Relaxed structures from a DFT study of interstitial Au in ZrO2 (P21/c)

They can include metastable forms and reference structures, such as a clean host or a free molecule. Learned potentials proposed many of the starting structures, and made any amorphous part.

A periodic cell (AuO96Zr48, charge +3), relaxed in r2SCAN:
145
Lattice="-4.2916 10.4506 -5.2504 -4.2916 -10.4506 -5.2504 -6.8758 0 10.5295" pbc="T T T"
Zr -8.025 0.203 -8.783
O -8.852 -1.334 -7.701
O -6.926 -4.342 -7.068
O -7 0.853 -7.054
Zr -10.45 -0.216 -6.683
Zr -8.106 -2.829 -6.331
Zr -8.123 2.439 -6.322
O -6.367 -1.731 -6.122
O -6.368 3.478 -6.071
O -4.525 -3.955 -5.372
O -4.533 1.27 -5.38
O -4.545 6.481 -5.358
O -4.553 -9.17 -5.309
O -9.674 1.269 -5.345
O -9.211 -1.27 -5.139
O -7.356 -3.465 -4.429
O -7.33 1.776 -4.433
O -7.391 6.963 -4.426
Zr -5.684 -7.585 -4.153
Zr -10.762 -2.44 -4.161
Zr -5.598 -2.405 -4.163
Zr -5.596 2.853 -4.141
Zr -5.695 8.031 -4.13
Zr -8.436 0.216 -3.8
Zr -8.547 -5.006 -3.717
Zr -3.383 -5.002 -3.723
Zr -3.384 0.216 -3.723
Zr -8.549 5.428 -3.708
Zr -3.386 5.446 -3.729
O -6.734 -0.844 -3.484
O -6.809 -6.066 -3.444
O -11.886 -0.856 -3.428
O -6.799 4.363 -3.441
O -10.034 1.332 -2.782
O -5.107 -9.047 -2.661
O -10.121 -3.888 -2.708
O -4.962 -3.884 -2.743
O -4.95 1.353 -2.737
O -4.955 6.584 -2.73
O -9.488 -1.405 -2.572
O -4.472 -6.564 -2.525
O -4.458 -1.351 -2.517
O -9.639 3.865 -2.503
O -4.467 3.897 -2.513
O -7.785 -4.387 -1.79
O -2.636 -4.366 -1.813
O -7.79 0.829 -1.804
O -2.63 0.88 -1.799
O -7.795 6.087 -1.792
Zr -10.861 -0.205 -1.7
O -12.818 0.903 -1.742
Zr -6.048 -5.447 -1.517
Zr -6.032 -0.222 -1.518
Zr -6.045 5.021 -1.525
Zr -8.91 -2.867 -1.081
Zr -3.835 -2.839 -1.109
Zr -8.899 2.418 -1.103
Zr -3.836 2.4 -1.098
Zr -8.997 7.596 -1.092
O -7.239 -6.987 -0.804
O -7.205 -1.763 -0.822
O -2.098 -1.761 -0.823
O -12.37 -1.711 -0.847
O -7.203 3.486 -0.807
O -2.09 3.49 -0.822
O -7.265 8.675 -0.799
O -10.545 -3.957 -0.082
O -5.404 -3.968 -0.105
O -10.469 1.277 -0.149
O -5.401 1.267 -0.106
O -10.558 6.49 -0.085
O -5.392 6.495 -0.099
Au -12.881 0 0.024
O -10.069 -6.497 0.14
O -4.91 -6.497 0.116
O -10.041 -1.283 0.075
O -4.901 -1.269 0.124
O -10.048 3.969 0.125
O -4.899 3.965 0.122
O -13.35 -3.468 0.822
O -8.212 -3.492 0.838
O -8.204 1.76 0.84
O -3.097 1.761 0.838
O -8.224 6.97 0.838
O -8.227 -8.721 0.889
O -13.393 1.711 0.894
Zr -6.488 -7.623 1.098
Zr -11.556 -2.519 1.129
Zr -6.466 -2.402 1.115
Zr -6.467 2.837 1.126
Zr -11.559 2.882 1.128
Zr -9.368 -5.029 1.546
Zr -9.368 0.22 1.519
Zr -4.27 0.22 1.535
Zr -9.386 5.46 1.545
O -7.667 -6.11 1.834
O -12.944 -0.904 1.788
O -7.671 -0.881 1.815
O -2.512 -0.831 1.821
O -12.827 4.314 1.826
O -7.666 4.365 1.83
O -10.96 -3.901 2.537
O -5.835 -3.898 2.531
O -11.003 1.332 2.492
O -5.844 1.349 2.534
O -10.991 6.568 2.545
O -10.564 -1.354 2.717
O -10.509 -6.551 2.759
O -5.352 -1.355 2.755
O -10.479 3.882 2.751
O -5.34 3.883 2.76
O -10.467 9.118 2.805
O -8.652 -4.367 3.472
O -3.568 0.844 3.501
O -8.673 0.852 3.452
O -8.643 6.136 3.47
Zr -6.916 -5.447 3.746
Zr -6.919 -0.217 3.74
Zr -6.919 5.001 3.74
Zr -12.101 -5.423 3.75
Zr -12.064 -0.18 3.77
Zr -12.083 4.99 3.751
Zr -9.914 -7.933 4.167
Zr -9.822 -2.826 4.175
Zr -9.82 2.393 4.168
Zr -4.705 2.404 4.18
Zr -9.911 7.568 4.168
O -8.119 -6.984 4.474
O -8.099 -1.741 4.455
O -8.094 3.472 4.45
O -6.262 1.255 5.177
O -10.925 -6.494 5.379
O -10.917 -1.255 5.369
O -5.77 -1.271 5.398
O -10.912 3.96 5.381
O -11 9.172 5.446
O -9.085 -3.473 6.096
O -9.079 1.74 6.091
Zr -7.359 -2.394 6.378
Zr -7.357 2.824 6.372
Zr -5.114 0.179 6.777
O -8.506 -0.853 7.095
O -8.526 4.365 7.075
O -6.614 1.353 7.829
Zr -7.81 -0.221 9.028

A periodic cell (AuO96Zr48, charge +1), relaxed in r2SCAN:
145
Lattice="-4.2916 10.4506 -5.2504 -4.2916 -10.4506 -5.2504 -6.8758 0 10.5295" pbc="T T T"
Zr -7.895 0.206 -8.898
O -8.831 -1.332 -7.743
O -6.91 -4.323 -7.078
O -6.944 0.845 -7.077
Zr -10.398 -0.216 -6.737
Zr -8.09 2.411 -6.36
Zr -8.107 -2.828 -6.348
O -6.348 3.482 -6.105
O -6.398 -1.713 -6.021
O -4.558 -9.188 -5.359
O -4.535 -3.928 -5.382
O -9.669 1.269 -5.364
O -4.531 1.263 -5.364
O -4.524 6.509 -5.361
O -9.203 -1.268 -5.152
O -7.334 1.753 -4.452
O -7.361 -3.481 -4.431
O -7.368 6.971 -4.424
Zr -5.632 -7.594 -4.171
Zr -10.751 -2.433 -4.176
Zr -5.604 2.84 -4.155
Zr -5.651 8.046 -4.152
Zr -5.621 -2.394 -4.138
Zr -8.5 0.22 -3.761
Zr -8.533 -5.018 -3.727
Zr -3.405 -4.972 -3.741
Zr -3.38 0.224 -3.725
Zr -8.539 5.434 -3.723
Zr -3.376 5.451 -3.738
O -11.931 -0.868 -3.501
O -6.794 4.36 -3.459
O -6.797 -6.089 -3.45
O -6.782 -0.856 -3.447
O -10.083 1.325 -2.761
O -5.042 -9.081 -2.708
O -10.106 -3.9 -2.74
O -4.967 -3.878 -2.739
O -4.956 1.353 -2.741
O -4.952 6.579 -2.741
O -9.57 -1.389 -2.575
O -4.459 -6.565 -2.535
O -4.468 -1.341 -2.513
O -9.624 3.865 -2.504
O -4.469 3.89 -2.516
O -7.771 -4.386 -1.805
O -2.649 -4.345 -1.8
O -12.903 0.875 -1.787
O -7.782 0.862 -1.814
O -2.633 0.873 -1.808
O -7.79 6.08 -1.802
Zr -11.118 -0.285 -1.672
Zr -6.04 -5.458 -1.523
Zr -6.044 -0.217 -1.521
Zr -6.05 5.005 -1.535
Zr -8.932 -2.853 -1.107
Zr -3.825 -2.824 -1.1
Zr -8.944 2.392 -1.105
Zr -3.819 2.399 -1.105
Zr -8.978 7.608 -1.101
O -12.298 -1.86 -0.925
O -7.229 -6.98 -0.816
O -7.2 -1.768 -0.831
O -2.086 -1.747 -0.825
O -7.23 3.472 -0.831
O -2.091 3.5 -0.829
O -7.235 8.674 -0.834
O -10.516 -3.987 -0.104
O -5.387 -3.969 -0.109
O -10.541 1.249 -0.134
O -5.392 1.269 -0.112
O -10.55 6.496 -0.098
O -5.384 6.49 -0.122
O -10.055 -6.506 0.131
O -4.894 -6.503 0.11
O -9.95 -1.323 0.072
O -4.902 -1.266 0.12
O -10.057 3.965 0.135
O -4.913 3.958 0.112
Au -12.245 0.259 0.709
O -8.211 -8.711 0.834
O -13.321 -3.539 0.775
O -8.191 -3.507 0.823
O -8.218 1.737 0.814
O -3.074 1.76 0.822
O -8.209 6.967 0.82
O -13.583 2.016 0.994
Zr -6.475 -7.63 1.097
Zr -11.577 -2.475 1.062
Zr -6.468 -2.408 1.104
Zr -6.478 2.827 1.104
Zr -11.644 2.982 1.179
Zr -9.372 -5.025 1.538
Zr -9.358 0.201 1.548
Zr -4.252 0.225 1.523
Zr -9.383 5.461 1.537
O -7.655 -6.111 1.826
O -7.656 -0.883 1.816
O -2.513 -0.844 1.797
O -7.661 4.347 1.805
O -12.778 4.494 1.814
O -13.045 -1.148 1.962
O -10.948 -3.882 2.521
O -5.823 -3.894 2.522
O -5.835 1.345 2.52
O -10.963 6.602 2.536
O -10.935 1.433 2.563
O -5.338 -1.353 2.745
O -10.54 -1.326 2.741
O -5.333 3.872 2.742
O -10.484 -6.569 2.763
O -10.489 3.936 2.773
O -10.478 9.124 2.762
O -8.646 6.071 3.442
O -8.643 -4.362 3.47
O -8.641 0.86 3.461
O -3.533 0.853 3.466
Zr -12.068 -5.43 3.742
Zr -6.907 -5.444 3.736
Zr -6.899 -0.217 3.744
Zr -6.908 4.996 3.726
Zr -12.075 -0.236 3.801
Zr -12.067 5.054 3.774
Zr -9.815 7.615 4.148
Zr -9.844 -8.026 4.174
Zr -9.82 -2.82 4.163
Zr -9.819 2.408 4.175
Zr -4.684 2.399 4.165
O -8.093 -1.739 4.439
O -8.08 3.473 4.443
O -8.089 -6.975 4.471
O -6.252 1.265 5.163
O -10.941 -6.451 5.362
O -10.925 -1.261 5.385
O -5.765 -1.267 5.377
O -10.913 3.964 5.389
O -10.94 9.184 5.397
O -9.096 -3.444 6.089
O -9.08 1.749 6.091
Zr -7.343 -2.383 6.368
Zr -7.343 2.829 6.374
Zr -5.114 0.225 6.79
O -8.517 -0.857 7.075
O -8.519 4.356 7.081
O -6.672 1.352 7.796
Zr -7.779 -0.223 9

A periodic cell (AuO96Zr48, charge -1), relaxed in r2SCAN:
145
Lattice="-4.2916 10.4506 -5.2504 -4.2916 -10.4506 -5.2504 -6.8758 0 10.5295" pbc="T T T"
Zr -7.607 0.259 -8.946
O -8.807 -1.372 -7.751
O -6.957 -4.361 -7.051
O -7.03 0.678 -6.873
Zr -10.357 -0.223 -6.772
Zr -8.123 -2.827 -6.341
Zr -8.171 2.35 -6.286
O -6.37 -1.8 -6.025
O -6.421 3.528 -6.033
O -4.515 -9.149 -5.36
O -4.543 -3.9 -5.366
O -4.551 1.292 -5.366
O -4.553 6.496 -5.375
O -9.734 1.244 -5.318
O -9.225 -1.279 -5.104
O -7.383 -3.477 -4.408
O -7.392 1.758 -4.381
O -7.37 6.961 -4.428
Zr -5.645 -7.617 -4.12
Zr -10.817 -2.371 -4.112
Zr -5.651 -2.383 -4.13
Zr -5.639 2.843 -4.149
Zr -5.629 8.07 -4.142
Zr -3.389 -4.885 -3.757
Zr -8.572 -4.988 -3.716
Zr -8.579 0.208 -3.694
Zr -3.397 0.236 -3.715
Zr -8.555 5.437 -3.709
Zr -3.402 5.442 -3.735
O -6.877 -6.092 -3.436
O -12.014 -0.885 -3.4
O -6.832 -0.87 -3.419
O -6.827 4.355 -3.423
O -5.097 -9.161 -2.69
O -10.156 -3.853 -2.717
O -4.979 -3.853 -2.727
O -4.975 1.35 -2.733
O -10.112 1.368 -2.724
O -4.978 6.559 -2.746
O -4.485 -1.331 -2.498
O -9.652 3.897 -2.489
O -4.492 3.88 -2.519
O -4.656 -6.538 -2.437
O -9.702 -1.296 -2.449
O -12.853 1.08 -2.085
O -2.666 -4.373 -1.805
O -7.838 -4.314 -1.796
O -7.776 0.867 -1.793
O -2.651 0.87 -1.788
O -7.802 6.092 -1.791
Zr -6.125 -5.422 -1.496
Zr -6.057 -0.224 -1.507
Zr -11.334 -0.147 -1.458
Zr -6.048 5.025 -1.519
Zr -9.023 -2.797 -1.074
Zr -3.828 -2.828 -1.084
Zr -8.912 2.412 -1.131
Zr -3.831 2.403 -1.09
Zr -8.984 7.611 -1.081
O -7.285 -6.933 -0.792
O -12.422 -1.725 -0.78
O -7.267 -1.733 -0.79
O -2.096 -1.746 -0.828
O -7.207 3.487 -0.812
O -2.109 3.477 -0.816
O -7.273 8.708 -0.789
O -10.567 -3.955 -0.087
O -5.414 -3.957 -0.093
O -10.402 1.279 -0.133
O -5.403 1.266 -0.102
O -10.576 6.5 -0.078
O -5.415 6.504 -0.105
O -10.079 -6.49 0.137
O -4.926 -1.279 0.121
O -10.011 3.967 0.106
O -4.914 3.969 0.117
O -4.955 -6.507 0.161
O -10.108 -1.259 0.172
O -12.941 1.015 0.323
O -8.207 -8.735 0.719
O -13.386 -3.5 0.833
O -3.08 1.741 0.828
O -8.245 6.962 0.841
O -8.242 -3.484 0.853
O -8.198 1.758 0.852
Zr -11.467 2.708 1.013
Zr -6.519 -7.622 1.129
Zr -6.495 -2.413 1.116
Zr -6.491 2.848 1.122
Zr -11.659 -2.394 1.15
Zr -9.367 0.198 1.546
Zr -4.259 0.216 1.531
Zr -9.426 -5.016 1.557
Zr -9.431 5.451 1.557
O -12.572 4.724 1.665
O -7.66 -0.877 1.828
O -2.554 -0.9 1.813
O -7.686 4.372 1.823
O -7.706 -6.115 1.862
Au -13.863 2.912 1.908
O -12.874 -1.003 1.971
O -10.993 -3.887 2.539
O -5.849 -3.893 2.538
O -10.965 1.287 2.522
O -5.838 1.349 2.517
O -10.957 6.635 2.566
O -5.351 -1.357 2.746
O -10.5 -6.584 2.766
O -10.482 -1.353 2.777
O -10.487 3.839 2.751
O -5.371 3.901 2.752
O -3.53 0.858 3.437
O -8.678 -4.363 3.504
O -8.645 0.864 3.473
O -8.673 6.098 3.476
Zr -6.913 -0.22 3.741
Zr -12.066 5.031 3.731
Zr -12.087 -5.438 3.756
Zr -6.939 -5.445 3.774
Zr -12.091 -0.249 3.798
Zr -6.942 5.018 3.751
Zr -4.693 2.397 4.136
Zr -9.803 -8.127 4.185
Zr -9.842 -2.801 4.167
Zr -9.841 2.386 4.171
Zr -9.854 7.643 4.185
O -8.097 -1.735 4.449
O -8.104 -6.994 4.5
O -8.113 3.486 4.459
O -6.279 1.28 5.142
O -11.018 -6.375 5.364
O -5.787 -1.271 5.365
O -10.944 -1.231 5.403
O -10.933 3.962 5.379
O -10.952 9.201 5.396
O -9.148 -3.334 6.129
O -9.096 1.756 6.105
Zr -7.347 -2.36 6.388
Zr -7.356 2.842 6.387
Zr -5.131 0.25 6.734
O -8.522 -0.83 7.086
O -8.543 4.355 7.085
O -6.702 1.338 7.789
O -6.199 -1.3 8.017
Zr -7.783 -0.203 9.019

A periodic cell (AuO96Zr48, charge -3), relaxed in r2SCAN:
145
Lattice="-4.2916 10.4506 -5.2504 -4.2916 -10.4506 -5.2504 -6.8758 0 10.5295" pbc="T T T"
Zr -7.672 0.144 -8.997
O -8.809 -1.394 -7.77
O -6.961 -4.39 -7.04
O -7.075 0.642 -6.879
Zr -10.349 -0.211 -6.776
Zr -8.204 2.37 -6.361
Zr -8.121 -2.843 -6.34
O -6.349 -1.834 -6.07
O -6.384 3.46 -6.102
O -4.601 -9.175 -5.364
O -4.534 -3.937 -5.357
O -4.543 1.277 -5.362
O -4.549 6.468 -5.361
O -9.752 1.235 -5.309
O -9.215 -1.29 -5.114
O -7.379 -3.469 -4.415
O -7.395 1.761 -4.4
O -7.397 6.941 -4.433
Zr -5.661 2.82 -4.162
Zr -5.664 8.03 -4.153
Zr -5.565 -7.632 -4.119
Zr -5.629 -2.4 -4.142
Zr -10.801 -2.329 -4.084
Zr -8.56 -4.99 -3.718
Zr -3.38 -4.978 -3.715
Zr -8.568 0.208 -3.708
Zr -3.395 0.223 -3.722
Zr -8.588 5.408 -3.719
Zr -3.4 5.431 -3.724
O -6.822 4.369 -3.457
O -6.872 -6.085 -3.444
O -6.806 -0.873 -3.443
O -12.06 -0.867 -3.334
O -5.189 -9.159 -2.676
O -10.17 -3.85 -2.719
O -4.982 -3.845 -2.723
O -10.054 1.349 -2.715
O -4.968 1.345 -2.747
O -4.983 6.547 -2.739
O -9.683 -1.309 -2.484
O -4.47 -1.332 -2.511
O -9.648 3.881 -2.494
O -4.495 3.876 -2.523
O -4.647 -6.462 -2.438
O -12.64 1.453 -2.351
O -2.672 -4.389 -1.769
O -7.86 -4.305 -1.798
O -7.752 0.863 -1.797
O -2.644 0.865 -1.806
O -7.804 6.095 -1.789
Zr -6.15 -5.429 -1.482
Zr -6.049 -0.229 -1.526
Zr -6.051 5.021 -1.526
Zr -11.541 -0.06 -1.418
Zr -9.049 -2.763 -1.091
Zr -3.845 -2.839 -1.096
Zr -8.929 2.386 -1.144
Zr -3.804 2.401 -1.094
Zr -8.977 7.629 -1.088
O -7.198 3.462 -0.851
O -7.307 -6.942 -0.801
O -12.326 -1.88 -0.826
O -2.12 -1.754 -0.843
O -7.266 -1.737 -0.808
O -2.085 3.48 -0.821
O -7.289 8.747 -0.754
O -12.279 3.463 -0.727
O -13.287 0.484 -0.283
O -10.552 -3.977 -0.08
O -5.434 -3.96 -0.09
O -10.483 1.311 -0.103
O -5.397 1.265 -0.126
O -5.424 6.504 -0.103
O -10.06 -6.503 0.126
O -4.933 -1.284 0.102
O -4.914 3.972 0.103
O -9.887 4.071 0.065
O -5.001 -6.525 0.172
O -10.096 -1.247 0.179
O -8.158 -8.859 0.532
O -3.073 1.739 0.802
O -8.222 1.765 0.836
O -13.402 -3.482 0.868
O -8.248 -3.465 0.861
O -8.232 7.01 0.854
Zr -6.574 -7.688 1.15
Zr -11.633 -2.414 1.141
Zr -6.501 -2.411 1.105
Zr -6.497 2.848 1.087
Zr -11.271 2.868 1.116
Zr -4.244 0.223 1.496
Zr -9.414 -5.025 1.556
Zr -9.392 0.196 1.551
Zr -9.38 5.512 1.56
O -7.7 -6.113 1.843
O -7.657 -0.86 1.811
O -2.56 -0.929 1.802
Au -13.739 2.577 1.768
O -7.665 4.384 1.807
O -12.624 4.636 1.754
O -12.817 -0.941 1.899
O -10.986 -3.893 2.544
O -5.846 -3.889 2.527
O -10.933 1.337 2.545
O -5.859 1.346 2.482
O -10.959 6.629 2.565
O -10.496 -6.591 2.741
O -5.354 -1.364 2.736
O -5.369 3.903 2.721
O -10.472 -1.36 2.78
O -10.42 3.897 2.787
O -10.473 9.141 2.764
O -3.542 0.846 3.361
O -8.671 -4.372 3.502
O -8.639 0.858 3.484
O -8.667 6.068 3.495
Zr -6.914 -0.227 3.728
Zr -6.92 5.011 3.746
Zr -12.059 -5.46 3.762
Zr -6.914 -5.437 3.771
Zr -12.125 -0.227 3.768
Zr -12.078 5.02 3.755
Zr -4.694 2.377 4.075
Zr -9.692 -8.143 4.222
Zr -9.845 -2.819 4.182
Zr -9.822 2.383 4.199
Zr -9.841 7.638 4.188
O -8.098 -1.744 4.44
O -8.091 3.478 4.46
O -6.29 1.294 5.123
O -6.271 -3.904 5.17
O -10.934 -6.412 5.337
O -10.943 -1.246 5.399
O -5.787 -1.244 5.353
O -10.932 3.946 5.389
O -10.997 9.114 5.374
O -9.131 -3.376 6.141
O -9.083 1.754 6.111
Zr -7.352 -2.365 6.383
Zr -7.333 2.842 6.391
Zr -5.131 0.293 6.715
O -8.512 -0.825 7.07
O -8.536 4.352 7.075
O -6.658 1.311 7.79
Zr -7.761 -0.205 9.022

A periodic cell (AuO96Zr48, charge -2, atomic moments summing to 0.8 μB), relaxed in r2SCAN:
145
Lattice="-4.2916 10.4506 -5.2504 -4.2916 -10.4506 -5.2504 -6.8758 0 10.5295" pbc="T T T"
Zr -7.593 0.225 -8.953
O -8.809 -1.376 -7.756
O -6.962 -4.364 -7.049
O -7.028 0.66 -6.872
Zr -10.343 -0.206 -6.775
Zr -8.122 -2.824 -6.336
Zr -8.156 2.377 -6.289
O -6.367 -1.813 -6.018
O -6.416 3.55 -6.003
O -4.524 -9.156 -5.356
O -4.538 -3.901 -5.363
O -4.553 1.298 -5.353
O -4.558 6.494 -5.376
O -9.737 1.25 -5.315
O -9.22 -1.27 -5.105
O -7.384 -3.473 -4.402
O -7.384 1.759 -4.375
O -7.375 6.97 -4.428
Zr -5.64 -7.617 -4.127
Zr -10.82 -2.352 -4.106
Zr -5.649 -2.38 -4.126
Zr -5.643 2.849 -4.142
Zr -5.634 8.069 -4.145
Zr -8.576 -4.979 -3.714
Zr -3.39 -4.907 -3.749
Zr -8.583 0.221 -3.69
Zr -3.396 0.241 -3.711
Zr -8.561 5.443 -3.713
Zr -3.404 5.443 -3.736
O -6.887 -6.09 -3.444
O -12.022 -0.876 -3.395
O -6.832 -0.866 -3.418
O -6.829 4.369 -3.419
O -5.098 -9.152 -2.698
O -10.162 -3.841 -2.715
O -4.979 -3.843 -2.726
O -10.118 1.377 -2.719
O -4.973 1.354 -2.727
O -4.98 6.561 -2.747
O -4.648 -6.499 -2.47
O -4.484 -1.322 -2.496
O -9.636 3.903 -2.504
O -4.496 3.885 -2.517
O -9.696 -1.288 -2.449
O -12.857 1.1 -2.111
O -2.675 -4.367 -1.796
O -7.842 -4.306 -1.793
O -7.775 0.877 -1.792
O -2.653 0.871 -1.784
O -7.803 6.103 -1.789
Zr -6.122 -5.418 -1.502
Zr -6.061 -0.215 -1.511
Zr -6.051 5.032 -1.517
Zr -11.374 -0.125 -1.435
Zr -9.031 -2.784 -1.074
Zr -3.832 -2.82 -1.087
Zr -8.92 2.42 -1.126
Zr -3.832 2.408 -1.09
Zr -8.98 7.625 -1.081
O -7.277 -6.941 -0.809
O -12.416 -1.754 -0.787
O -7.27 -1.725 -0.793
O -2.096 -1.742 -0.83
O -12.334 3.449 -0.829
O -7.202 3.491 -0.816
O -2.112 3.476 -0.821
O -7.274 8.724 -0.786
O -10.564 -3.96 -0.087
O -5.418 -3.946 -0.095
O -10.392 1.278 -0.137
O -5.402 1.27 -0.102
O -5.418 6.511 -0.105
O -10.078 -6.49 0.135
O -4.93 -1.27 0.12
O -9.991 3.988 0.091
O -4.912 3.977 0.117
O -4.958 -6.495 0.152
O -10.116 -1.256 0.181
O -12.912 0.907 0.267
O -8.212 -8.727 0.711
O -3.085 1.749 0.83
O -8.187 1.761 0.847
O -8.247 6.974 0.841
O -8.252 -3.464 0.86
Zr -11.494 2.714 1.003
Zr -6.519 -7.621 1.124
Zr -6.504 -2.401 1.113
Zr -6.493 2.852 1.116
Zr -11.654 -2.403 1.152
Zr -4.26 0.221 1.531
Zr -9.435 5.451 1.548
Zr -9.423 -5.019 1.557
Zr -9.387 0.221 1.55
O -12.596 4.72 1.685
O -7.684 -6.081 1.827
O -7.665 -0.862 1.823
O -2.555 -0.894 1.808
O -7.681 4.384 1.815
Au -13.862 2.821 1.89
O -12.879 -1.038 1.986
O -10.997 -3.892 2.542
O -5.843 -3.876 2.532
O -10.987 1.27 2.547
O -5.837 1.357 2.516
O -10.96 6.642 2.557
O -5.354 -1.346 2.744
O -5.371 3.907 2.749
O -10.498 -6.578 2.761
O -10.475 -1.363 2.779
O -10.488 3.855 2.759
O -3.53 0.857 3.434
O -8.676 -4.366 3.505
O -8.643 0.884 3.47
O -8.676 6.089 3.473
Zr -6.92 -0.214 3.733
Zr -12.074 5.029 3.726
Zr -6.944 5.018 3.749
Zr -12.085 -5.437 3.753
Zr -6.918 -5.433 3.761
Zr -12.089 -0.245 3.802
Zr -4.69 2.4 4.131
Zr -9.766 -8.103 4.227
Zr -9.841 -2.808 4.17
Zr -9.851 2.396 4.173
Zr -9.856 7.637 4.179
O -8.101 -1.729 4.445
O -8.112 3.488 4.457
O -6.284 1.285 5.137
O -6.284 -3.935 5.168
O -11.025 -6.368 5.355
O -5.791 -1.264 5.358
O -10.942 -1.228 5.408
O -10.925 3.963 5.384
O -10.951 9.186 5.393
O -9.149 -3.335 6.137
O -9.098 1.759 6.105
O -9.095 6.938 6.078
Zr -7.351 -2.356 6.384
Zr -7.354 2.842 6.391
Zr -5.144 0.26 6.733
O -8.521 -0.824 7.083
O -8.547 4.352 7.088
O -6.72 1.335 7.783
O -6.198 -1.297 8.017
Zr -7.774 -0.19 9.02

A periodic cell (AuO96Zr48, atomic moments summing to 0.8 μB), relaxed in r2SCAN:
145
Lattice="-4.2916 10.4506 -5.2504 -4.2916 -10.4506 -5.2504 -6.8758 0 10.5295" pbc="T T T"
Zr -7.882 0.155 -8.876
O -8.863 -1.34 -7.724
O -6.904 -4.317 -7.079
O -6.944 0.84 -7.072
Zr -10.404 -0.213 -6.724
Zr -8.088 2.405 -6.366
Zr -8.086 -2.82 -6.343
O -6.347 3.48 -6.105
O -6.421 -1.679 -5.934
O -4.554 -9.206 -5.355
O -4.533 -3.924 -5.379
O -9.666 1.273 -5.364
O -4.53 1.26 -5.37
O -4.535 6.495 -5.366
O -9.207 -1.265 -5.135
O -7.332 1.748 -4.453
O -7.348 -3.49 -4.425
O -7.368 6.964 -4.429
Zr -5.616 -7.6 -4.165
Zr -10.759 -2.41 -4.151
Zr -5.602 2.833 -4.16
Zr -5.656 8.037 -4.15
Zr -5.615 -2.388 -4.119
Zr -8.526 -5.009 -3.721
Zr -3.389 -4.978 -3.744
Zr -8.505 0.218 -3.747
Zr -3.379 0.225 -3.733
Zr -8.538 5.43 -3.721
Zr -3.369 5.451 -3.746
O -11.932 -0.854 -3.485
O -6.791 4.357 -3.457
O -6.791 -6.094 -3.446
O -6.788 -0.866 -3.413
O -10.074 1.335 -2.768
O -4.943 6.575 -2.751
O -5.037 -9.09 -2.706
O -10.104 -3.891 -2.737
O -4.956 -3.885 -2.733
O -4.949 1.352 -2.743
O -4.454 -6.565 -2.532
O -9.579 -1.37 -2.548
O -4.462 -1.342 -2.509
O -9.62 3.878 -2.51
O -4.464 3.887 -2.518
O -7.765 -4.378 -1.802
O -2.639 -4.349 -1.805
O -12.903 0.924 -1.845
O -7.757 0.878 -1.818
O -2.628 0.871 -1.811
O -7.778 6.091 -1.806
Zr -11.134 -0.243 -1.612
Zr -6.038 -5.455 -1.524
Zr -6.039 -0.217 -1.512
Zr -6.031 5.018 -1.533
Zr -8.944 -2.843 -1.101
Zr -3.823 -2.832 -1.1
Zr -8.909 2.408 -1.113
Zr -3.805 2.402 -1.106
Zr -8.977 7.611 -1.098
O -12.294 -1.898 -0.957
O -7.224 -6.978 -0.82
O -7.197 -1.765 -0.823
O -2.091 -1.748 -0.825
O -7.197 3.499 -0.816
O -2.077 3.497 -0.83
O -7.244 8.686 -0.818
O -10.383 1.287 -0.154
O -10.515 -3.982 -0.104
O -5.385 -3.97 -0.106
O -5.374 1.276 -0.112
O -10.549 6.5 -0.105
O -5.373 6.505 -0.123
O -10.054 -6.503 0.135
O -4.891 -6.504 0.109
O -9.935 -1.324 0.08
O -4.896 -1.267 0.122
O -10.05 3.978 0.125
O -4.882 3.97 0.112
Au -12.358 0.299 0.69
O -8.204 -8.71 0.813
O -8.187 -3.506 0.827
O -8.162 1.744 0.831
O -3.06 1.758 0.823
O -8.21 6.971 0.824
O -13.62 2.064 1.025
Zr -6.475 -7.627 1.099
Zr -11.62 -2.407 1.062
Zr -6.471 -2.401 1.107
Zr -6.46 2.839 1.111
Zr -11.634 2.948 1.156
Zr -9.386 -5.008 1.537
Zr -9.37 0.216 1.519
Zr -4.248 0.228 1.522
Zr -9.381 5.455 1.531
O -7.66 -6.108 1.824
O -7.652 -0.874 1.81
O -2.517 -0.85 1.799
O -7.648 4.36 1.805
O -12.761 4.488 1.804
O -13.102 -1.289 2.115
O -10.95 -3.864 2.521
O -5.819 -3.892 2.522
O -5.821 1.351 2.524
O -10.96 6.6 2.529
O -10.932 1.421 2.555
O -5.333 -1.351 2.745
O -10.523 -1.312 2.743
O -5.326 3.883 2.749
O -10.483 -6.568 2.767
O -10.482 3.92 2.762
O -10.478 9.127 2.763
O -8.657 6.051 3.44
O -8.644 -4.363 3.471
O -8.635 0.865 3.454
O -3.528 0.86 3.461
Zr -12.062 -5.42 3.739
Zr -6.909 -5.448 3.734
Zr -6.902 -0.214 3.735
Zr -6.91 5.004 3.734
Zr -12.083 -0.261 3.78
Zr -12.059 5.041 3.761
Zr -9.814 7.604 4.144
Zr -9.85 -8.03 4.18
Zr -9.822 -2.817 4.156
Zr -9.818 2.398 4.167
Zr -4.684 2.403 4.164
O -8.091 -1.738 4.435
O -8.079 3.473 4.444
O -8.084 -6.989 4.464
O -6.251 1.268 5.159
O -10.943 -6.443 5.359
O -10.921 -1.267 5.383
O -5.765 -1.267 5.374
O -10.909 3.959 5.385
O -10.949 9.156 5.406
O -9.031 6.89 6.001
O -9.09 -3.445 6.086
O -9.076 1.744 6.088
Zr -7.339 -2.381 6.364
Zr -7.341 2.831 6.374
Zr -5.109 0.231 6.785
O -8.519 -0.861 7.074
O -8.518 4.351 7.084
O -6.685 1.352 7.793
Zr -7.775 -0.227 9.002
